Orthorhombic Co6Mg3Al2Si from first principles

This crystal was derived from Co2FeSi (Fm-3m) by replacing Fe by Mg, then replacing 66.7% of the Si by Al in an ordered pattern.

Method
We optimised the atoms and lattice with plane-wave r2SCAN, keeping the symmetry. For comparison we relaxed it with PBEsol and the machine-learned potential SevenNet-l3i5.

Computing times, on virtual CPUs of a shared AMD EPYC server
Method | k-points | One run
r2SCAN | 8×8×8 | 2.2 min on 1 CPU
PBEsol | 8×8×8 | 74 s on 1 CPU
r2SCAN+rVV10 | 8×8×8 | 65 s on 1 CPU
SevenNet-l3i5 | n/a | under 1 s on 1 CPU
One run is the wall time to compute the 12-atom cell from scratch, at fixed geometry with those k-points, plus any analysis of its bands, orbitals and charges, which differs between methods.

The properties listed below are for a state with no moment on Co. The density of states is a broadened average over interpolated bands, and can be 20% or more from the value at the Fermi level itself.

Structure
The crystal is orthorhombic (Immm). Its primitive cell in fractional coordinates:
a, b, c = 4.055, 5.739, 7.021 Å; α, β, γ = 114.12°, 106.78°, 90°
Al 0.6678 0.1678 0.3356
Al 0.9988 0.4988 0.9977
Si 0.3333 0.8333 0.6667
Mg 0.0046 0.0046 0.0091
Mg 0.3333 0.3333 0.6667
Mg 0.6621 0.6621 0.3242
Co 0.8333 0.0705 0.6667
Co 0.1711 0.4279 0.3423
Co 0.4955 0.7523 0.991
Co 0.4955 0.2388 0.991
Co 0.8333 0.5961 0.6667
Co 0.1711 0.9144 0.3423

Stability
At 0 K, PBEsol finds no imaginary vibration at the zone centre. Its r2SCAN energy of mixing from Co2MgSi and Co2MgAl in the Fm-3m structure is −21 meV/atom.

Properties
Property | r2SCAN | PBEsol | SevenNet-l3i5
Formation energy (eV/atom) | −0.155 | −0.259 | −0.304
Volume per atom (Å³) | 11.79 | 11.77 | 12.14
Bulk modulus (GPa) | 162 | 158 | 150
Density of states within 0.4 eV of E_F (states/eV per atom) | 0.42 | 0.68 | n/a
Shear modulus (GPa) | 115 | 105 | 62
Debye temperature from elasticity (K) | 634 | 608 | 475

It has no band gap in r2SCAN, and the states at the Fermi level are mainly Co d.